Crystal record: BaAu2Cu3 (P6/mmm)

This crystal was modelled from BaNi2Cu3 (P6/mmm) by replacing Ni by Au.

The geometry is from r2SCAN (500 eV cutoff) under symmetry constraints. Values from the hybrid HSE06 follow a separate relaxation.

Computing times, on virtual CPUs of a shared Intel Xeon server
Method | k-points | One run
r2SCAN | 9×9×10 | 94 s on 1 CPU
r2SCAN+SOC | 9×9×10 | 1.8 min on 2 CPUs
HSE06 | 7×7×8 | 63 s on 8 CPUs
One run is the wall time to compute the 6-atom cell from scratch, at fixed geometry with those k-points, plus any analysis of its bands, orbitals and charges, which differs between methods.

The plasma energy is the unscreened one, from the bands' slopes on the Fermi surface, which was sampled on a fine grid of its own, and not on the k-mesh. It is not the plasmon's energy, which is shifted by transitions between bands. Among metals that have been measured, Drude fits to optical data mostly come within 10% of such values for simple and noble metals. They are up to about 40% lower for transition metals and their compounds, and lower still for strongly correlated ones. The mean over directions is a root mean square, and can be far from the value in any one direction: here the values in the basal plane and along c differ by a factor of up to 1.7. Spin-orbit coupling can matter with Au: in tests on metals with 5d elements, it lowered the plasma energy by 5% typically and 17% at most. The resistivity is only the part that phonons cause in a perfect, ordered crystal, by the Boltzmann equation with harmonic phonons and no thermal expansion. In tests, half of 74 compounds measured 1.1 to 2 times r2SCAN's value, or 1.2 to 2.1 times PBEsol's, in part from their defects. A quarter measured more, carbides often several times as much, and a few about a third less than was computed. Spin-orbit coupling is left out, and can matter with Au: in tests with Ta, W, Re, Ir and Pt, leaving it out put the resistivity 4 to 36% low. The mean over directions is the inverse of the mean conductivity, and is near a polycrystal's value. HSE06 tends to make a metal's bands too wide and its moments too large, so a GGA is often nearer to measurement.

{"space_group": "P6/mmm (No. 191)", "abc_angstrom": [5.656, 5.656, 4.14], "angles": [90, 90, 120], "sites": [["Au", "2c", 0.3333, 0.6667, 0], ["Cu", "3g", 0, 0.5, 0.5], ["Ba", "1a", 0, 0, 0]]}

Formation energy (eV/atom): r2SCAN gives −0.239, HSE06 gives −0.247
Volume per atom (Å³): r2SCAN gives 19.11, HSE06 gives 19.64
Resistivity from phonons at 300 K (mean over directions), in μΩ cm: r2SCAN gives 17.1
Drude plasma energy (mean over directions), in eV: r2SCAN gives 5.38

It has no band gap in r2SCAN. It has none in HSE06 either.

At 0 K, r2SCAN finds no imaginary vibration in a supercell of 72 atoms.